Relaxed structures: YSi2

In YSi2, one Y atom in 10 was replaced by Sr, Gd or Ta. All runs used one cell of 30 atoms, in which the atoms and the lattice relaxed.

YSi2 (I41/amd), relaxed in PBEsol (our DFT code):
{"group": "I4_1/amd", "origin": 2, "cell": {"a": 3.915, "c": 14.633}, "sites": [["Si", "8e", 0, 0.25, 0.2935], ["Y", "4a", 0, 0.25, 0.875]]}

Sr substituting for Y in YSi2 (I41/amd), 1 in 10, relaxed in PBEsol (our DFT code):
{"group": "I-4", "cell": {"a": 8.846, "c": 14.54}, "sites": [["Si", "4e", 0, 0, 0.0812], ["Si", "4f", 0, 0.5, 0.1678], ["Si", "8g", 0.0987, 0.6999, 0.4189], ["Si", "8g", 0.0994, 0.1951, 0.6669], ["Si", "8g", 0.1025, 0.7034, 0.5815], ["Si", "8g", 0.1029, 0.1957, 0.8321], ["Sr", "2d", 0, 0.5, 0.75], ["Y", "2b", 0, 0, 0.5], ["Y", "8g", 0.0985, 0.6991, 0.998], ["Y", "8g", 0.1009, 0.2023, 0.2491]]}

Sr substituting for Y in YSi2 (I41/amd), 1 in 10, relaxed in r2SCAN (VASP):
{"group": "I-4", "cell": {"a": 9.023, "c": 14.326}, "sites": [["Si", "4e", 0, 0, 0.0823], ["Si", "4f", 0, 0.5, 0.1666], ["Si", "8g", 0.099, 0.1956, 0.6659], ["Si", "8g", 0.0993, 0.7, 0.4173], ["Si", "8g", 0.1029, 0.7038, 0.582], ["Si", "8g", 0.103, 0.1955, 0.8332], ["Sr", "2d", 0, 0.5, 0.75], ["Y", "2b", 0, 0, 0.5], ["Y", "8g", 0.0981, 0.6985, 0.9982], ["Y", "8g", 0.1004, 0.2026, 0.2494]]}

Gd substituting for Y in YSi2 (I41/amd), 1 in 10, spin-polarized, relaxed in PBEsol (our DFT code):
{"group": "I-4", "cell": {"a": 8.78, "c": 14.562}, "sites": [["Gd", "2d", 0, 0.5, 0.75], ["Si", "4e", 0, 0, 0.0817], ["Si", "4f", 0, 0.5, 0.1683], ["Si", "8g", 0.0998, 0.7, 0.4185], ["Si", "8g", 0.0999, 0.1999, 0.8316], ["Si", "8g", 0.1001, 0.1998, 0.668], ["Si", "8g", 0.1001, 0.7, 0.5817], ["Y", "2b", 0, 0, 0.5], ["Y", "8g", 0.0999, 0.7001, 0], ["Y", "8g", 0.1002, 0.2003, 0.25]]}

Gd substituting for Y in YSi2 (I41/amd), 1 in 10, spin-polarized, relaxed in r2SCAN (VASP):
{"group": "I-4", "cell": {"a": 8.938, "c": 14.405}, "sites": [["Gd", "2d", 0, 0.5, 0.75], ["Si", "4e", 0, 0, 0.0826], ["Si", "4f", 0, 0.5, 0.1672], ["Si", "8g", 0.0998, 0.6999, 0.4175], ["Si", "8g", 0.1001, 0.1995, 0.6671], ["Si", "8g", 0.1002, 0.7003, 0.5826], ["Si", "8g", 0.1002, 0.1997, 0.8328], ["Y", "2b", 0, 0, 0.5], ["Y", "8g", 0.0999, 0.7, 0.9999], ["Y", "8g", 0.1001, 0.2002, 0.25]]}

Ta substituting for Y in YSi2 (I41/amd), 1 in 10, relaxed in PBEsol (our DFT code):
30
Lattice="-7.633 -3.8834 0 3.8071 -7.7478 0 5.72 -1.9322 7.4569" pbc="T T T"
Y -1.919 -5.816 0.122
Y -1.934 -9.668 0.177
Y -1.905 -1.964 0.177
Si -3.888 -7.731 1.141
Si 0.05 -3.901 1.141
Si 3.801 -7.748 1.199
Si 0.035 -7.731 1.332
Si -3.874 -3.9 1.332
Si 3.749 -5.774 2.469
Si 0.046 -1.974 2.469
Si -0.016 -9.69 2.616
Si -3.925 -5.873 2.553
Si 0.087 -5.758 2.553
Ta 1.897 -3.874 3.134
Y -1.909 -7.708 3.703
Y -1.929 -3.923 3.703
Y 1.962 -7.762 3.801
Y 5.64 -7.734 3.801
Si 3.984 -9.986 4.836
Si 3.618 -5.51 4.836
Si 0.11 -5.613 4.941
Si 3.684 -2.135 4.941
Si -0.016 -9.69 4.986
Si 2.012 -9.7 6.189
Si -1.919 -5.816 6.199
Si 5.59 -5.796 6.189
Si 5.687 -9.76 6.419
Si 1.915 -5.736 6.419
Y 7.626 -7.75 7.365
Y -0.024 -7.746 7.365

Ta substituting for Y in YSi2 (I41/amd), 1 in 10, relaxed in r2SCAN (VASP):
30
Lattice="-7.7068 -3.9498 0 3.8436 -7.8799 0 5.7752 -1.965 7.442" pbc="T T T"
Y -1.938 -5.915 0.112
Y -1.957 -9.833 0.151
Y -1.919 -1.996 0.151
Si -3.917 -7.866 1.163
Si 3.837 -7.88 1.245
Si 0.041 -3.963 1.163
Si 0.022 -7.857 1.332
Si -3.898 -3.973 1.332
Si -3.961 -5.975 2.532
Si 0.086 -5.854 2.532
Si 3.775 -5.862 2.466
Si 0.056 -2.018 2.466
Si -0.016 -9.855 2.579
Ta 1.915 -3.94 3.079
Y -1.956 -7.853 3.7
Y -1.92 -3.977 3.7
Y 1.969 -7.89 3.779
Y 5.706 -7.87 3.779
Si 3.977 -10.063 4.859
Si -0.016 -9.855 4.95
Si 0.082 -5.76 4.93
Si 3.697 -5.697 4.859
Si 3.749 -2.12 4.93
Si 1.99 -9.857 6.195
Si -1.938 -5.915 6.217
Si 5.685 -5.903 6.195
Si 5.755 -9.927 6.384
Si 1.92 -5.833 6.384
Y -0.025 -7.876 7.363
Y 7.699 -7.884 7.363
